Crystal record: Mg2Al2O5 (Ima2)

Mg2Al2O5 was modelled from Ca2Al2O5 (Ima2) by replacing Ca by Mg.

We optimised the atoms and lattice with plane-wave r2SCAN in our DFT code, keeping the symmetry. We then ran the hybrid HSE06 (our DFT code) on the result. For comparison we relaxed it with PBEsol (our DFT code).

Computing times, on virtual CPUs of a shared AMD EPYC server
Method | k-points | One run
r2SCAN (our DFT code) | 4×4×4 | 40 s on 1 CPU
PBEsol (our DFT code) | 4×4×4 | 27 s on 1 CPU
MS1 (VASP) | 4×4×4 | not given
r2SCAN+D3(BJ) (our DFT code) | 4×4×4 | 19 s on 1 CPU
DD-r2SCANH (VASP) | 2×2×2 | not given
HSE06 (our DFT code) | 3×3×3 | 55 s on 1 CPU
One run is the wall time to compute the 18-atom cell from scratch, at fixed geometry with those k-points, plus any analysis of its bands, orbitals and charges, which differs between methods. One run of DD-r2SCANH (VASP) leaves out the run for its permittivity. Semilocal runs correct the energies, forces and stresses of HSE06 (our DFT code) for a coarse k-mesh, and a single run's time leaves them out.

A machine-learned potential finds that this structure, once disturbed, distorts and gains at least 53 meV per atom. The HSE06 k-mesh is coarse, which can put its gap about 0.05 eV off.

The crystal is orthorhombic (Ima2). Its primitive cell in POSCAR format:
Mg2Al2O5
1.0
0 0 5.1324
0 5.1543 0
-6.5773 2.5771 2.5662
O Al Mg
10 4 4
Direct
0.648 0.8761 0.5
0.148 0.1239 0.5
0.2574 0.7786 0.9406
0.198 0.2214 0.0594
0.698 0.2192 0.0594
0.7574 0.7808 0.9406
0.5847 0.2484 0.716
0.3008 0.7516 0.284
0.8008 0.4645 0.284
0.0847 0.5355 0.716
0.4852 0 0
0.9852 0.5 0
0.2991 0.8058 0.5
0.7991 0.1942 0.5
0.1413 0.1359 0.7788
0.9202 0.8641 0.2212
0.4202 0.4148 0.2212
0.6413 0.5852 0.7788

Band gap (eV): r2SCAN gives 4.13, HSE06 gives 5.03, PBEsol gives 3.28
Formation energy (eV/atom): r2SCAN gives −3.052, PBEsol gives −2.846
Volume per atom (Å³): r2SCAN gives 9.67, PBEsol gives 9.71
Harmonic-mean electron mass (m_e): r2SCAN gives 0.384, HSE06 gives 0.377, PBEsol gives 0.358

In r2SCAN the gap is direct; the valence edge is mainly O p; the conduction edge is mainly Mg s and O s. The hybrid DD-r2SCANH in the program VASP disagrees on the band gap, giving 7.01 eV. RPA@r2SCAN in the program VASP has no result, as it didn't converge within the allowed steps.

At 0 K, r2SCAN finds it unstable, with imaginary vibration at the zone centre (down to 217i cm⁻¹).